Relaxed structures: SnGeSi14

One point defect at a time was put into SnGeSi14: Si vacancy (site 1 of 4); Sn-on-Si antisite (site 1 of 4). The perfect cell has 32 atoms. Its lattice was held, and the atoms relaxed.

SnGeSi14 (P-4m2), relaxed in r2SCAN (VASP):
{"group": "P-4m2", "cell": {"a": 7.813, "c": 5.512}, "sites": [["Ge", "1a", 0, 0, 0], ["Si", "2g", 0, 0.5, 0.9983], ["Si", "4i", 0.246, 0.246, 0.5], ["Si", "4j", 0, 0.2502, 0.2481], ["Si", "4k", 0.2359, 0.5, 0.7333], ["Sn", "1b", 0.5, 0.5, 0]]}

SnGeSi14 (P-4m2), relaxed in PBEsol (VASP):
{"group": "P-4m2", "cell": {"a": 7.806, "c": 5.502}, "sites": [["Ge", "1a", 0, 0, 0], ["Si", "2g", 0, 0.5, 0.9988], ["Si", "4i", 0.246, 0.246, 0.5], ["Si", "4j", 0, 0.2502, 0.248], ["Si", "4k", 0.2358, 0.5, 0.7332], ["Sn", "1b", 0.5, 0.5, 0]]}

A neutral Si vacancy (site 1 of 4) in SnGeSi14 (P-4m2), 32-atom cell, spin-polarized, relaxed in r2SCAN (VASP):
31
Lattice="7.8133 0 5.5121 0 7.8133 5.5121 -7.8133 0 5.5121" pbc="T T T"
Si -1.902 1.912 2.732
Si 1.902 1.912 2.732
Si 0 1.939 4.145
Si -3.906 0.009 5.513
Si 3.906 0.009 5.513
Si 0 3.83 5.575
Si -1.955 0.017 6.9
Si 1.955 0.017 6.9
Si -1.852 3.919 6.99
Si 1.852 3.919 6.99
Si -6.006 3.953 7.045
Si 6.006 3.953 7.045
Si -1.922 1.938 8.28
Si 1.922 1.938 8.28
Si -1.908 5.909 8.255
Si 1.908 5.909 8.255
Si -3.915 1.845 9.553
Si 3.915 1.845 9.553
Si -3.894 5.993 9.557
Si 3.894 5.993 9.557
Si 0 1.919 9.666
Si 0 5.846 9.662
Sn -3.889 3.932 11.039
Si 0 3.895 11.05
Sn 3.889 3.932 11.039
Ge 0 7.797 11.043
Si -5.912 7.787 12.312
Si 5.912 7.787 12.312
Si -1.921 5.957 13.837
Si 1.921 5.957 13.837
Ge 0 7.588 16.287

A neutral Si vacancy (site 1 of 4) in SnGeSi14 (P-4m2), 32-atom cell, spin-polarized, relaxed in PBEsol (VASP):
31
Lattice="7.8061 0 5.5025 0 7.8061 5.5025 -7.8061 0 5.5025" pbc="T T T"
Si -1.889 1.9 2.727
Si 1.889 1.9 2.727
Si 0 1.958 4.156
Si -3.903 0.006 5.513
Si 3.903 0.006 5.513
Sn -3.917 3.929 5.532
Si 0 3.943 5.47
Sn 3.917 3.929 5.532
Si -1.949 0.01 6.904
Si 1.949 0.01 6.904
Si -1.816 3.917 6.957
Si 1.816 3.917 6.957
Si -6.008 3.952 7.049
Si 6.008 3.952 7.049
Si -1.904 5.9 8.23
Si 1.904 5.9 8.23
Si -1.911 1.939 8.268
Si 1.911 1.939 8.268
Si -3.913 1.844 9.535
Si 3.913 1.844 9.535
Si -3.889 5.985 9.543
Si 3.889 5.985 9.543
Si 0 5.843 9.646
Si 0 1.903 9.665
Si 0 3.889 11.032
Ge 0 7.794 11.033
Si -5.925 7.775 12.275
Si 5.925 7.775 12.275
Si -1.883 5.948 13.857
Si 1.883 5.948 13.857
Ge 0 7.505 16.197

A neutral Sn-on-Si antisite (site 1 of 4) in SnGeSi14 (P-4m2), 32-atom cell, relaxed in r2SCAN (VASP):
32
Lattice="7.8133 0 5.5121 0 7.8133 5.5121 -7.8133 0 5.5121" pbc="T T T"
Si -1.934 1.932 2.771
Si 1.934 1.932 2.771
Si 0 1.917 4.15
Sn 0 5.854 4.149
Si -3.916 0.012 5.49
Si 3.916 0.012 5.49
Si 0 3.767 5.621
Si -5.845 0.02 6.905
Si -1.977 0.017 6.852
Si 1.977 0.017 6.852
Si 5.845 0.02 6.905
Si -5.945 3.891 6.954
Si -1.863 3.884 7.013
Si 1.863 3.884 7.013
Si 5.945 3.891 6.954
Si -1.934 1.911 8.284
Si 1.934 1.911 8.284
Si -1.898 5.891 8.269
Si 1.898 5.891 8.269
Si -3.865 5.973 9.549
Si 3.865 5.973 9.549
Si -3.906 1.842 9.554
Si 3.906 1.842 9.554
Si 0 1.993 9.658
Si 0 5.856 9.659
Sn -3.924 3.899 11.004
Si 0 3.926 11.033
Sn 3.924 3.899 11.004
Ge 0 7.791 11.026
Ge 0 0.14 11.119
Si -2.059 5.892 13.682
Si 2.059 5.892 13.682

A neutral Sn-on-Si antisite (site 1 of 4) in SnGeSi14 (P-4m2), 32-atom cell, relaxed in PBEsol (VASP):
32
Lattice="7.8061 0 5.5025 0 7.8061 5.5025 -7.8061 0 5.5025" pbc="T T T"
Si -1.931 1.93 2.766
Si 1.931 1.93 2.766
Si 0 1.914 4.142
Sn 0 5.846 4.141
Si -3.913 0.012 5.485
Si 3.913 0.012 5.485
Si 0 3.762 5.611
Si -1.974 0.019 6.839
Si 1.974 0.019 6.839
Si -5.839 0.02 6.893
Si 5.839 0.02 6.893
Si -5.939 3.887 6.942
Si 5.939 3.887 6.942
Si -1.862 3.882 7.002
Si 1.862 3.882 7.002
Si -1.931 1.909 8.269
Si 1.931 1.909 8.269
Si -1.896 5.887 8.254
Si 1.896 5.887 8.254
Si -3.902 1.837 9.535
Si 3.902 1.837 9.535
Si -3.861 5.97 9.534
Si 3.861 5.97 9.534
Si 0 1.993 9.64
Si 0 5.848 9.643
Sn -3.921 3.895 10.983
Si 0 3.922 11.014
Sn 3.921 3.895 10.983
Ge 0 7.781 11.006
Ge 0 0.14 11.098
Si -2.058 5.887 13.657
Si 2.058 5.887 13.657
